Relaxed structures: CaBi2O6

One point defect at a time was put into CaBi2O6: O vacancy; Bi vacancy; He interstitial. The perfect cell has 27 atoms. Its lattice was held, and the atoms relaxed.

A neutral O vacancy in CaBi2O6 (P-31m), 27-atom cell, relaxed in r2SCAN:
26
Lattice="2.7666 -4.7919 -5.0015 -5.5332 0 -5.0015 2.7666 4.7919 -5.0015" pbc="T T T"
O -1.785 -3.085 -11.355
O -1.985 0.057 -11.378
O 3.472 0.079 -11.352
O 0.944 1.629 -11.326
O -1.791 3.051 -11.335
Ca 0.008 -0.16 -10.007
O 2.021 -0.023 -8.675
O -1.026 1.461 -8.66
O 1.694 -3.004 -8.521
O -0.971 -1.849 -8.542
Bi -0.067 3.28 -7.916
Bi 2.717 1.64 -7.563
Bi -2.806 -1.659 -7.478
Bi 2.867 -1.55 -7.507
Bi -2.721 1.52 -7.461
Bi 0.083 -2.981 -7.14
O 0.917 1.927 -6.554
O -1.796 3.02 -6.43
O 1.115 -1.506 -6.225
O -2.051 -0.111 -6.241
Ca 2.567 4.735 -5.141
Ca 0.049 0.225 -4.991
O -0.803 -1.704 -3.819
O 1.796 2.982 -3.694
O 1.818 -3.154 -3.618
O 1.98 -0.049 -3.598

A neutral O vacancy in CaBi2O6 (P-31m), 27-atom cell, relaxed in PBEsol:
26
Lattice="2.7675 -4.7935 -4.9878 -5.535 0 -4.9878 2.7675 4.7935 -4.9878" pbc="T T T"
O -1.787 -3.089 -11.313
O -1.983 0.057 -11.333
O 3.476 0.072 -11.314
O 0.944 1.621 -11.291
O -1.792 3.057 -11.29
Ca 0.008 -0.156 -9.98
O 2.017 -0.021 -8.663
O -1.023 1.46 -8.646
O 1.695 -3.009 -8.515
O -0.971 -1.849 -8.536
Bi -0.065 3.28 -7.88
Bi -2.806 -1.658 -7.458
Bi 2.868 -1.549 -7.488
Bi 2.719 1.641 -7.541
Bi -2.722 1.523 -7.442
Bi 0.084 -2.984 -7.127
O 0.918 1.921 -6.516
O -1.797 3.031 -6.405
O 1.116 -1.507 -6.197
O -2.051 -0.107 -6.209
Ca 2.564 4.741 -5.134
Ca 0.045 0.214 -4.975
O -0.807 -1.697 -3.815
O 1.801 2.988 -3.696
O 1.819 -3.158 -3.62
O 1.977 -0.048 -3.602

A neutral Bi vacancy in CaBi2O6 (P-31m), 27-atom cell, relaxed in r2SCAN:
{"group": "R32", "cell": {"a": 9.584, "c": 15.004}, "sites": [["Bi", "6c", 0, 0, 0.1763], ["Bi", "9e", 0, 0.3178, 0.5], ["Ca", "9d", 0, 0.6731, 0], ["O", "18f", 0.0454, 0.8251, 0.5382], ["O", "18f", 0.0748, 0.2065, 0.9069], ["O", "18f", 0.0817, 0.2095, 0.2568]]}

A neutral Bi vacancy in CaBi2O6 (P-31m), 27-atom cell, relaxed in PBEsol:
{"group": "R32", "cell": {"a": 9.587, "c": 14.963}, "sites": [["Bi", "6c", 0, 0, 0.3238], ["Bi", "9d", 0, 0.3211, 0], ["Ca", "9e", 0, 0.6718, 0.5], ["O", "18f", 0.0437, 0.8219, 0.0378], ["O", "18f", 0.0788, 0.2072, 0.4076], ["O", "18f", 0.0821, 0.2089, 0.7577]]}

A neutral He interstitial in CaBi2O6 (P-31m), 27-atom cell, relaxed in r2SCAN:
{"group": "R-3m", "cell": {"a": 9.584, "c": 15.004}, "sites": [["Bi", "18f", 0, 0.3338, 0], ["Ca", "3b", 0, 0, 0.5], ["Ca", "6c", 0, 0, 0.1682], ["He", "3a", 0, 0, 0], ["O", "18h", 0.0878, 0.5439, 0.7447], ["O", "18h", 0.0927, 0.5463, 0.41], ["O", "18h", 0.094, 0.547, 0.0758]]}

A neutral He interstitial in CaBi2O6 (P-31m), 27-atom cell, relaxed in PBEsol:
{"group": "R-3m", "cell": {"a": 9.587, "c": 14.963}, "sites": [["Bi", "18f", 0, 0.3338, 0], ["Ca", "3b", 0, 0, 0.5], ["Ca", "6c", 0, 0, 0.1685], ["He", "3a", 0, 0, 0], ["O", "18h", 0.0882, 0.5441, 0.7456], ["O", "18h", 0.0931, 0.5466, 0.4108], ["O", "18h", 0.0945, 0.5472, 0.0766]]}
